Computed properties of TaCrN2 (P-3m1)

TaCrN2 was built from TaMoN2 (P-3m1; itself made from MoN by substitution) by replacing Mo by Cr.

Method
PBE: plane-wave DFT (Quantum ESPRESSO), gave the structure
SevenNet-l3i5: machine-learned potential, relaxed for itself
r2SCAN: meta-GGA DFT (VASP), relaxed for itself
LDA: plane-wave DFT (GPAW), at the PBE geometry

Computing times, on virtual CPUs of a shared server
Method | k-points | One run
PBE (Quantum ESPRESSO) | 15×15×7 | 2.1 min on 6 CPUs
LDA (GPAW) | 15×15×7 | not given
r2SCAN (VASP) | 15×15×7 | not given
SevenNet-l3i5 | n/a | under 1 s on 1 CPU
One run is the wall time to compute the 4-atom cell from scratch, at fixed geometry with those k-points, plus any analysis of its bands, orbitals and charges, which differs between methods.

The density of states is a broadened average over interpolated bands, and can be 20% or more from the value at the Fermi level itself. The Fermi velocity is from interpolated bands, which at times puts it 10 to 20% too low. The spins were started parallel, and another order may lie lower.

Properties
Property | Method and value
Formation energy (eV/atom) | PBE gives −0.657, SevenNet-l3i5 gives −0.571
Spin moment per atom (μB) | PBE gives 0.37, r2SCAN gives 0.74, LDA gives 0.00
Volume per atom (Å³) | PBE gives 9.80, SevenNet-l3i5 gives 9.69
Bulk modulus (GPa) | SevenNet-l3i5 gives 247
Density of states at E_F (states/eV per atom) | PBE gives 0.62, r2SCAN gives 0.29, LDA gives 0.60
Mean Fermi velocity (10⁵ m/s) | PBE gives 2.9, r2SCAN gives 4.8, LDA gives 3.6

It has no band gap in PBE, and the states at the Fermi level are mainly Cr d and Ta d. In VASP, PBE gives a spin moment per atom of 0.31 μB.

Stability
At 0 K, SevenNet-l3i5 finds it unstable, with imaginary vibration in a supercell of 32 atoms (down to 53i cm⁻¹).

Structure
The crystal is trigonal (P-3m1). Its primitive cell in extended XYZ format, in Å:
4
Lattice="1.4435 -2.5002 0 1.4435 2.5002 0 0 0 5.4283" pbc="T T T"
N 1.443 0.833 1.462
N 1.443 -0.833 3.966
Cr 0 0 2.714
Ta 0 0 0